Relaxed structures: GaSe

In a sheet of GaSe, one Se atom in 18 (site 1 of 3) was replaced by S or Te. All runs used one cell of 36 atoms, in which the atoms and the in-plane lattice relaxed.

A sheet of GaSe, relaxed in HSE06 (VASP):
36
Lattice="1.8841 -11.156 0 10.0451 7.4336 0 0 0 18.2659" pbc="T T F"
Se 6.346 -6.578 6.514
Se 5.718 -2.859 6.514
Se 5.09 0.86 6.514
Se 3.311 -9.003 7.309
Se 2.683 -5.284 7.309
Se 2.055 -1.565 7.309
Se 9.338 -4.16 7.42
Se 8.71 -0.441 7.42
Se 8.082 3.277 7.42
Ga 5.069 -4.881 7.766
Ga 4.441 -1.162 7.766
Ga 3.813 2.556 7.766
Ga 8.218 -6.262 8.07
Ga 7.59 -2.543 8.07
Ga 6.962 1.176 8.07
Ga 2.421 -7.241 8.808
Ga 1.793 -3.522 8.808
Ga 1.165 0.197 8.808
Ga 10.764 -3.919 9.458
Ga 10.136 -0.2 9.458
Ga 9.508 3.518 9.458
Ga 4.968 -4.898 10.196
Ga 4.34 -1.179 10.196
Ga 3.711 2.539 10.196
Ga 8.116 -6.279 10.5
Ga 7.488 -2.56 10.5
Ga 6.86 1.159 10.5
Se 3.847 -7 10.846
Se 3.219 -3.281 10.846
Se 2.591 0.438 10.846
Se 9.874 -2.157 10.957
Se 9.246 1.562 10.957
Se 8.618 5.28 10.957
Se 6.839 -4.582 11.752
Se 6.211 -0.863 11.752
Se 5.583 2.855 11.752

S substituting for Se (site 1 of 3) in a sheet of GaSe, 1 in 18, relaxed in HSE06 (VASP):
36
Lattice="1.8794 -11.1279 0 10.0348 7.4174 0 0 0 18.2659" pbc="T T F"
Se 6.338 -6.56 6.517
Se 5.711 -2.85 6.517
Se 5.058 0.854 6.503
Se 3.288 -8.973 7.333
Se 2.685 -5.269 7.318
Se 2.038 -1.573 7.333
Se 9.336 -4.146 7.427
Se 8.704 -0.438 7.405
Se 8.078 3.272 7.405
Ga 5.068 -4.867 7.775
Ga 4.428 -1.164 7.772
Ga 3.8 2.553 7.772
Ga 6.944 1.173 8.035
Ga 8.212 -6.245 8.07
Ga 7.585 -2.532 8.07
Ga 2.408 -7.206 8.833
Ga 1.787 -3.531 8.833
Ga 1.164 0.197 8.828
Ga 10.753 -3.907 9.472
Ga 10.099 -0.154 9.464
Ga 9.488 3.463 9.464
Ga 4.967 -4.884 10.207
Ga 4.342 -1.171 10.204
Ga 3.717 2.531 10.204
Ga 8.113 -6.262 10.5
Ga 7.486 -2.549 10.5
Ga 6.876 1.161 10.462
S 9.168 1.548 10.805
Se 3.848 -6.982 10.863
Se 3.221 -3.27 10.863
Se 2.593 0.438 10.863
Se 9.863 -2.125 10.96
Se 8.618 5.246 10.96
Se 6.226 -0.841 11.745
Se 5.604 2.839 11.745
Se 6.841 -4.567 11.758

S substituting for Se (site 1 of 3) in a sheet of GaSe, 1 in 18, relaxed in PBEsol (GPAW):
36
Lattice="1.8723 -11.0859 0 9.9716 7.3851 0 0 0 18.2659" pbc="T T F"
Se 6.301 -6.538 6.483
Se 5.677 -2.841 6.483
Se 5.026 0.849 6.471
Se 3.259 -8.942 7.313
Se 2.66 -5.252 7.297
Se 2.014 -1.57 7.313
Se 9.287 -4.133 7.416
Se 8.658 -0.438 7.394
Se 8.034 3.257 7.394
Ga 5.045 -4.849 7.772
Ga 4.405 -1.16 7.77
Ga 3.78 2.543 7.77
Ga 6.887 1.163 8.045
Ga 8.149 -6.227 8.077
Ga 7.525 -2.528 8.077
Ga 2.398 -7.178 8.836
Ga 1.78 -3.518 8.836
Ga 1.158 0.196 8.832
Ga 10.688 -3.896 9.47
Ga 10.039 -0.16 9.461
Ga 9.429 3.448 9.461
Ga 4.956 -4.864 10.196
Ga 4.332 -1.165 10.194
Ga 3.71 2.523 10.194
Ga 8.061 -6.242 10.501
Ga 7.436 -2.543 10.501
Ga 6.825 1.153 10.466
S 9.123 1.541 10.834
Se 3.824 -6.957 10.874
Se 3.2 -3.259 10.874
Se 2.573 0.435 10.874
Se 9.815 -2.119 10.98
Se 8.575 5.225 10.98
Se 6.804 -4.552 11.79
Se 6.189 -0.841 11.779
Se 5.569 2.827 11.779

S substituting for Se (site 1 of 3) in a sheet of GaSe, 1 in 18, relaxed in r2SCAN (VASP):
36
Lattice="1.8781 -11.1203 0 10.0067 7.4087 0 0 0 18.2659" pbc="T T F"
Se 6.319 -6.558 6.524
Se 5.693 -2.851 6.524
Se 5.041 0.851 6.51
Se 3.268 -8.97 7.334
Se 2.666 -5.268 7.316
Se 2.019 -1.575 7.334
Se 9.324 -4.144 7.422
Se 8.693 -0.438 7.402
Se 8.067 3.268 7.402
Ga 5.047 -4.866 7.783
Ga 4.409 -1.165 7.781
Ga 3.781 2.548 7.781
Ga 6.934 1.171 8.036
Ga 8.2 -6.242 8.069
Ga 7.574 -2.531 8.069
Ga 2.395 -7.202 8.837
Ga 1.775 -3.532 8.837
Ga 1.155 0.195 8.834
Ga 10.735 -3.906 9.473
Ga 10.08 -0.154 9.469
Ga 9.47 3.456 9.469
Ga 4.951 -4.883 10.201
Ga 4.326 -1.172 10.199
Ga 3.701 2.528 10.199
Ga 8.102 -6.259 10.487
Ga 7.475 -2.548 10.487
Ga 6.862 1.159 10.45
S 9.15 1.545 10.813
Se 3.835 -6.979 10.867
Se 3.208 -3.269 10.867
Se 2.581 0.436 10.868
Se 9.849 -2.125 10.964
Se 8.605 5.242 10.964
Se 6.83 -4.565 11.746
Se 6.215 -0.843 11.734
Se 5.593 2.837 11.734

Te substituting for Se (site 1 of 3) in a sheet of GaSe, 1 in 18, relaxed in HSE06 (VASP):
36
Lattice="1.8933 -11.2108 0 10.0645 7.465 0 0 0 18.2659" pbc="T T F"
Se 6.361 -6.613 6.511
Se 5.73 -2.876 6.511
Se 5.139 0.868 6.533
Se 3.349 -9.057 7.275
Se 2.681 -5.312 7.298
Se 2.082 -1.556 7.275
Se 9.342 -4.188 7.406
Se 8.72 -0.447 7.449
Se 8.09 3.286 7.449
Ga 5.072 -4.909 7.751
Ga 4.462 -1.163 7.756
Ga 3.832 2.564 7.756
Ga 8.23 -6.294 8.069
Ga 7.6 -2.563 8.069
Ga 6.989 1.18 8.127
Ga 2.441 -7.301 8.77
Ga 1.801 -3.513 8.77
Ga 1.167 0.197 8.776
Ga 10.786 -3.944 9.429
Ga 10.196 -0.267 9.453
Ga 9.543 3.6 9.453
Ga 4.97 -4.926 10.18
Ga 4.338 -1.195 10.184
Ga 3.705 2.553 10.184
Ga 8.126 -6.31 10.499
Ga 7.497 -2.582 10.499
Ga 6.848 1.156 10.563
Se 3.849 -7.035 10.819
Se 3.218 -3.302 10.819
Se 2.592 0.438 10.819
Se 9.897 -2.211 10.945
Se 8.622 5.339 10.945
Te 9.378 1.584 11.185
Se 6.839 -4.61 11.742
Se 6.193 -0.899 11.759
Se 5.554 2.883 11.759

Te substituting for Se (site 1 of 3) in a sheet of GaSe, 1 in 18, relaxed in PBEsol (GPAW):
36
Lattice="1.8857 -11.1656 0 9.9982 7.4306 0 0 0 18.2659" pbc="T T F"
Se 6.321 -6.587 6.479
Se 5.693 -2.868 6.479
Se 5.107 0.862 6.499
Se 3.322 -9.024 7.254
Se 2.654 -5.294 7.279
Se 2.06 -1.551 7.254
Se 9.288 -4.173 7.396
Se 8.668 -0.449 7.437
Se 8.04 3.271 7.437
Ga 5.046 -4.89 7.751
Ga 4.441 -1.158 7.755
Ga 3.814 2.552 7.755
Ga 8.164 -6.274 8.079
Ga 7.536 -2.559 8.079
Ga 6.927 1.17 8.134
Ga 2.43 -7.273 8.772
Ga 1.792 -3.498 8.772
Ga 1.161 0.196 8.779
Ga 10.719 -3.932 9.427
Ga 10.13 -0.269 9.448
Ga 9.48 3.581 9.448
Ga 4.955 -4.905 10.174
Ga 4.328 -1.189 10.177
Ga 3.697 2.544 10.177
Ga 8.073 -6.288 10.503
Ga 7.446 -2.575 10.503
Ga 6.804 1.149 10.564
Se 3.82 -7.008 10.83
Se 3.193 -3.291 10.83
Se 2.57 0.434 10.83
Se 9.846 -2.203 10.967
Se 8.576 5.314 10.967
Te 9.331 1.576 11.187
Se 6.799 -4.594 11.777
Se 6.157 -0.896 11.792
Se 5.521 2.869 11.792

Te substituting for Se (site 1 of 3) in a sheet of GaSe, 1 in 18, relaxed in r2SCAN (VASP):
36
Lattice="1.892 -11.203 0 10.0381 7.4566 0 0 0 18.2659" pbc="T T F"
Se 6.343 -6.611 6.52
Se 5.712 -2.876 6.52
Se 5.122 0.865 6.543
Se 3.331 -9.052 7.272
Se 2.663 -5.311 7.297
Se 2.066 -1.559 7.272
Se 9.327 -4.186 7.4
Se 8.71 -0.448 7.447
Se 8.08 3.284 7.447
Ga 5.054 -4.908 7.762
Ga 4.443 -1.165 7.766
Ga 3.814 2.559 7.766
Ga 8.218 -6.291 8.07
Ga 7.589 -2.562 8.07
Ga 6.98 1.179 8.126
Ga 2.428 -7.297 8.773
Ga 1.789 -3.513 8.773
Ga 1.157 0.195 8.776
Ga 10.77 -3.942 9.425
Ga 10.18 -0.269 9.458
Ga 9.527 3.597 9.458
Ga 4.952 -4.925 10.178
Ga 4.322 -1.196 10.181
Ga 3.689 2.549 10.181
Ga 8.114 -6.306 10.487
Ga 7.485 -2.582 10.487
Ga 6.842 1.156 10.549
Se 3.834 -7.032 10.823
Se 3.204 -3.302 10.823
Se 2.577 0.435 10.822
Se 9.884 -2.214 10.947
Se 8.609 5.337 10.947
Te 9.37 1.582 11.193
Se 6.828 -4.608 11.732
Se 6.183 -0.898 11.747
Se 5.545 2.879 11.747
